Crystal record: MgCd5S3Se3 (Pm)

The starting structure is that of CdS (F-43m), with 1/2 of the S replaced by Se and 1/6 of the Cd replaced by Mg in one ordered arrangement.

How was it computed?
The geometry is from PBEsol (VASP, 450 eV cutoff) under symmetry constraints. Single-point runs followed with the hybrid HSEsol (VASP). Values from the machine-learned potential MACE-MPA-0 follow a separate relaxation.

Computing times, on virtual CPUs of a shared server
Method | k-points | One run
PBEsol (VASP) | 3×6×2 | 2.7 min on 1 CPU
LAK (VASP) | 3×6×2 | 9.4 min on 2 CPUs
HSEsol (VASP) | 2×3×1 | 4.3 min on 1 CPU
MACE-MPA-0 | n/a | under 1 s on 1 CPU
One run is the wall time to compute the 12-atom cell from scratch, at fixed geometry with those k-points, plus any analysis of its bands, orbitals and charges, which differs between methods.

The formation energy's elemental references include the S8 molecule.

What does the calculation predict?
Band gap (eV): PBEsol gives 0.92, HSEsol gives 1.93
Formation energy (eV/atom): PBEsol gives −0.698, MACE-MPA-0 gives −0.745
Volume per atom (Å³): PBEsol gives 26.09, MACE-MPA-0 gives 27.71
Bulk modulus (GPa): MACE-MPA-0 gives 45

In PBEsol the gap is direct; the valence edge is mainly Se p and S p; the conduction edge is mainly Cd s and S s.

What is known of its stability?
At 0 K, MACE-MPA-0 finds no imaginary vibration in a supercell of 24 atoms.

Where are the atoms?
data_MgCd5S3Se3
_symmetry_space_group_name_H-M 'Pm'
_symmetry_Int_Tables_number 6
_cell_length_a 7.257
_cell_length_b 4.2
_cell_length_c 10.27
_cell_angle_alpha 90
_cell_angle_beta 90.12
_cell_angle_gamma 90
loop_
_atom_site_label
_atom_site_fract_x
_atom_site_fract_y
_atom_site_fract_z
Mg1 0.3306 0 0.6738
S1 0.0015 0 0.2474
S2 0.3303 0 0.9116
S3 0.8361 0.5 0.9226
Se1 0.6611 0 0.5877
Se2 0.4984 0.5 0.2434
Se3 0.1729 0.5 0.5865
Cd1 0.0015 0 0.0004
Cd2 0.6747 0 0.3316
Cd3 0.4982 0.5 0.9878
Cd4 0.1583 0.5 0.3305
Cd5 0.8362 0.5 0.6768